Crystal record: RhGaSe3 (P21/m)

The starting structure is a calculated one from the Alexandria database (agm005901148).

VASP relaxed the cell in HSE06+D3, with PBE PAW potentials (Ga_d, Se, Rh_pv), a 450 eV cutoff, Gaussian smearing of 0.02 eV, 25% exact exchange screened at 0.2 1/Å, Pulay mixing, and energies, forces and stresses corrected to twice the k-points along each axis by r2SCAN's change. A copy was also relaxed with r2SCAN+D3(BJ) (our DFT code).

Computing times, on virtual CPUs of a shared AMD EPYC server
Method | k-points | One run
HSE06+D3 (VASP) | 2×3×2 | not given
r2SCAN+D3(BJ) (our DFT code) | 4×6×3 | 58 s on 1 CPU
r2SCAN+rVV10 (VASP) | 4×6×3 | not given
TASK (VASP) | 4×6×3 | not given
sX-LDA (VASP) | 2×4×2 | not given
PBEsol+DMFT (w2dynamics) | 10×6×4 | not given
One run is the wall time to compute the 10-atom cell from scratch, at fixed geometry with those k-points, plus any analysis of its bands, orbitals and charges, which differs between methods. Semilocal runs correct the energies, forces and stresses of HSE06+D3 (VASP) for a coarse k-mesh, and a single run's time leaves them out. DMFT's k-points and times are for primitive cells, which can have fewer atoms, and one run covers its bands and all the iterations of its loop.

HSE06+D3 (VASP): In tests on layered crystals, this functional mostly had a layer's own lattice within 1%, but put the layers 2 to 3% too far apart. The HSE06+D3 k-mesh is coarse, which can put its gap about 0.1 eV off.

Band gap (eV): HSE06+D3 gives 1.59, r2SCAN+D3(BJ) gives 0.91
Formation energy (eV/atom): r2SCAN+D3(BJ) gives −0.545
Volume per atom (Å³): HSE06+D3 gives 22.95, r2SCAN+D3(BJ) gives 22.65
Harmonic-mean hole mass (m_e): r2SCAN+D3(BJ) gives 0.76

In HSE06+D3 the gap is indirect; the valence edge is mainly Se p. rVV10 in our DFT code disagrees on the band gap, giving 0.48 eV. The machine-learned potential PET-OMAD-S+D3(BJ) has no result, as it relaxes the crystal to another structure. Dynamical mean-field theory (PBEsol+DMFT in w2dynamics; U = 4.5 eV and J = 0.67 eV on Rh d; a static U of 3 eV on Se p) describes the paramagnet at 600 K. Such results depend on U and J, and a gap is typically 0.6 eV off. The paramagnet is an insulator, whose states are 30% Rh d just below the gap and 40% just above. It has a gap of about 1.0 eV and no large unscreened d moment.

At 0 K, rVV10 in our DFT code finds no imaginary vibration at the zone centre.

The crystal is monoclinic (P21/m). Its primitive cell in JSON:
{"lattice_angstrom": [[6.2952, 0.0, 0.0254], [0.0, 3.7385, 0.0], [-1.4568, 0.0, 9.7438]], "species": ["Ga", "Ga", "Se", "Se", "Se", "Se", "Se", "Se", "Rh", "Rh"], "fractional": [[0.0194, 0.75, 0.2508], [0.9806, 0.25, 0.7492], [0.1495, 0.75, 0.6496], [0.8505, 0.25, 0.3504], [0.395, 0.75, 0.2922], [0.605, 0.25, 0.7078], [0.7144, 0.75, 0.0558], [0.2856, 0.25, 0.9442], [0.4575, 0.75, 0.8327], [0.5425, 0.25, 0.1673]]}